VTi3Si4 (Pm)

VTi3Si4 was derived from HfTi3Si4 (Pm; itself made from TiSi by substitution) by replacing Hf by V.

The geometry is from PBE (VASP, 500 eV cutoff) under symmetry constraints. Values from the machine-learned potential PET-MAD-S 1.6 follow a separate relaxation.

Computing times, on virtual CPUs of a shared server
Method | k-points | One run
PBE (VASP) | 7×10×5 | 4.4 min on 1 CPU
r2SCAN+rVV10 (VASP) | 7×10×5 | 6.1 min on 2 CPUs
PET-MAD-S 1.6 | n/a | under 1 s on 1 CPU
One run is the wall time to compute the 8-atom cell from scratch, at fixed geometry with those k-points, plus any analysis of its bands, orbitals and charges, which differs between methods.

The density of states is a broadened average over interpolated bands, and can be 20% or more from the value at the Fermi level itself.

The crystal is monoclinic (Pm). Its primitive cell in POSCAR format:
VTi3Si4
1.0
4.9592 0 0.0506
0 3.6387 0
0.0091 0 6.4198
Si Ti V
4 3 1
Direct
0.8535 0.5 0.5514
0.1429 0 0.4586
0.3534 0 0.9531
0.6489 0.5 0.0373
0.3685 0.5 0.676
0.6293 0 0.3241
0.1305 0.5 0.1758
0.8731 0 0.8237

Property | PBE | PET-MAD-S 1.6
Formation energy (eV/atom) | −0.671 | −0.707
Volume per atom (Å³) | 14.48 | 14.30
Bulk modulus (GPa) | n/a | 148
Density of states at E_F (states/eV per atom) | 0.55 | n/a

It has no band gap in PBE, and the states at the Fermi level are mainly Ti d and V d.

At 0 K, PET-MAD-S 1.6 finds no imaginary vibration in a supercell of 64 atoms.